Relaxed structures: NbSn2Se6

Hydrostatic pressure was applied to NbSn2Se6. The atoms and the lattice relaxed at each pressure.

NbSn2Se6 (C2/m), relaxed in rev-vdW-DF2 (Quantum ESPRESSO):
{"group": "C2/m", "cell": {"a": 13.787, "b": 3.723, "c": 9.103, "beta": 101.88}, "sites": [["Nb", "2a", 0, 0, 0], ["Se", "4i", 0.0346, 0.5, 0.813], ["Se", "4i", 0.1331, 0, 0.5389], ["Se", "4i", 0.1878, 0, 0.1217], ["Sn", "4i", 0.1652, 0.5, 0.3375]]}

NbSn2Se6 (C2/m), at 0.5 GPa, relaxed in r2SCAN+D3(BJ) (VASP):
{"group": "C2/m", "cell": {"a": 13.778, "b": 3.691, "c": 9.057, "beta": 102.9}, "sites": [["Nb", "2a", 0, 0, 0], ["Se", "4i", 0.0328, 0.5, 0.8115], ["Se", "4i", 0.1349, 0, 0.5361], ["Se", "4i", 0.1883, 0, 0.1269], ["Sn", "4i", 0.1651, 0.5, 0.3372]]}

NbSn2Se6 (C2/m), at 0.5 GPa, relaxed in rev-vdW-DF2 (Quantum ESPRESSO):
{"group": "C2/m", "cell": {"a": 13.625, "b": 3.715, "c": 9.051, "beta": 101.26}, "sites": [["Nb", "2a", 0, 0, 0], ["Se", "4i", 0.0358, 0.5, 0.8121], ["Se", "4i", 0.1318, 0, 0.5398], ["Se", "4i", 0.1892, 0, 0.1206], ["Sn", "4i", 0.1653, 0.5, 0.3374]]}

NbSn2Se6 (C2/m), at 1 GPa, relaxed in r2SCAN+D3(BJ) (VASP):
{"group": "C2/m", "cell": {"a": 13.66, "b": 3.683, "c": 9.009, "beta": 102.46}, "sites": [["Nb", "2a", 0, 0, 0], ["Se", "4i", 0.0336, 0.5, 0.8106], ["Se", "4i", 0.134, 0, 0.5369], ["Se", "4i", 0.1893, 0, 0.1261], ["Sn", "4i", 0.1651, 0.5, 0.3372]]}

NbSn2Se6 (C2/m), at 1 GPa, relaxed in rev-vdW-DF2 (Quantum ESPRESSO):
{"group": "C2/m", "cell": {"a": 13.49, "b": 3.707, "c": 9.008, "beta": 100.76}, "sites": [["Nb", "2a", 0, 0, 0], ["Se", "4i", 0.0368, 0.5, 0.8113], ["Se", "4i", 0.1307, 0, 0.5406], ["Se", "4i", 0.1903, 0, 0.1197], ["Sn", "4i", 0.1653, 0.5, 0.3373]]}

NbSn2Se6 (C2/m), at 1.5 GPa, relaxed in r2SCAN+D3(BJ) (VASP):
{"group": "C2/m", "cell": {"a": 13.558, "b": 3.675, "c": 8.968, "beta": 102.11}, "sites": [["Nb", "2a", 0, 0, 0], ["Se", "4i", 0.0344, 0.5, 0.8098], ["Se", "4i", 0.1332, 0, 0.5376], ["Se", "4i", 0.1902, 0, 0.1254], ["Sn", "4i", 0.1651, 0.5, 0.3371]]}

NbSn2Se6 (C2/m), at 1.5 GPa, relaxed in rev-vdW-DF2 (Quantum ESPRESSO):
{"group": "C2/m", "cell": {"a": 13.377, "b": 3.699, "c": 8.974, "beta": 100.35}, "sites": [["Nb", "2a", 0, 0, 0], ["Se", "4i", 0.0376, 0.5, 0.8107], ["Se", "4i", 0.1298, 0, 0.5412], ["Se", "4i", 0.1912, 0, 0.1189], ["Sn", "4i", 0.1653, 0.5, 0.3373]]}

NbSn2Se6 (C2/m), at 2 GPa, relaxed in r2SCAN+D3(BJ) (VASP):
{"group": "C2/m", "cell": {"a": 13.469, "b": 3.668, "c": 8.931, "beta": 101.8}, "sites": [["Nb", "2a", 0, 0, 0], ["Se", "4i", 0.035, 0.5, 0.8092], ["Se", "4i", 0.1325, 0, 0.5382], ["Se", "4i", 0.191, 0, 0.1248], ["Sn", "4i", 0.1651, 0.5, 0.3371]]}

NbSn2Se6 (C2/m), at 2 GPa, relaxed in rev-vdW-DF2 (Quantum ESPRESSO):
{"group": "C2/m", "cell": {"a": 13.279, "b": 3.691, "c": 8.943, "beta": 100.02}, "sites": [["Nb", "2a", 0, 0, 0], ["Se", "4i", 0.0384, 0.5, 0.8101], ["Se", "4i", 0.129, 0, 0.5418], ["Se", "4i", 0.1921, 0, 0.1183], ["Sn", "4i", 0.1653, 0.5, 0.3373]]}
